Relaxed structures: Hf2NbMoN4

Biaxial strain was applied to Hf2NbMoN4 in the (0001) plane. Positive strain is tensile. The atoms and the rest of the lattice relaxed, so that the only stress is the imposed one.

Hf2NbMoN4 (P-6m2), -0.5% biaxial strain in the (0001) plane, relaxed in PBEsol (VASP):
{"group": "P-6m2", "cell": {"a": 2.984, "c": 11.019}, "sites": [["Hf", "2h", "1/3", "2/3", 0.25], ["Mo", "1b", 0, 0, 0.5], ["N", "2i", "2/3", "1/3", 0.1219], ["N", "2i", "2/3", "1/3", 0.3808], ["Nb", "1a", 0, 0, 0]]}

Hf2NbMoN4 (P-6m2), +0.5% biaxial strain in the (0001) plane, relaxed in PBEsol (VASP):
{"group": "P-6m2", "cell": {"a": 3.014, "c": 10.948}, "sites": [["Hf", "2h", "1/3", "2/3", 0.2504], ["Mo", "1b", 0, 0, 0.5], ["N", "2i", "2/3", "1/3", 0.1221], ["N", "2i", "2/3", "1/3", 0.3803], ["Nb", "1a", 0, 0, 0]]}

Hf2NbMoN4 (P-6m2), +1% biaxial strain in the (0001) plane, relaxed in PBEsol (VASP):
{"group": "P-6m2", "cell": {"a": 3.029, "c": 10.913}, "sites": [["Hf", "2h", "1/3", "2/3", 0.2506], ["Mo", "1b", 0, 0, 0.5], ["N", "2i", "2/3", "1/3", 0.1223], ["N", "2i", "2/3", "1/3", 0.38], ["Nb", "1a", 0, 0, 0]]}

Hf2NbMoN4 (P-6m2), +1% biaxial strain in the (0001) plane, other dimensions held, relaxed in PBEsol (VASP):
{"group": "P-6m2", "cell": {"a": 3.029, "c": 10.984}, "sites": [["Hf", "2h", "1/3", "2/3", 0.2504], ["Mo", "1b", 0, 0, 0.5], ["N", "2i", "2/3", "1/3", 0.1221], ["N", "2i", "2/3", "1/3", 0.3802], ["Nb", "1a", 0, 0, 0]]}
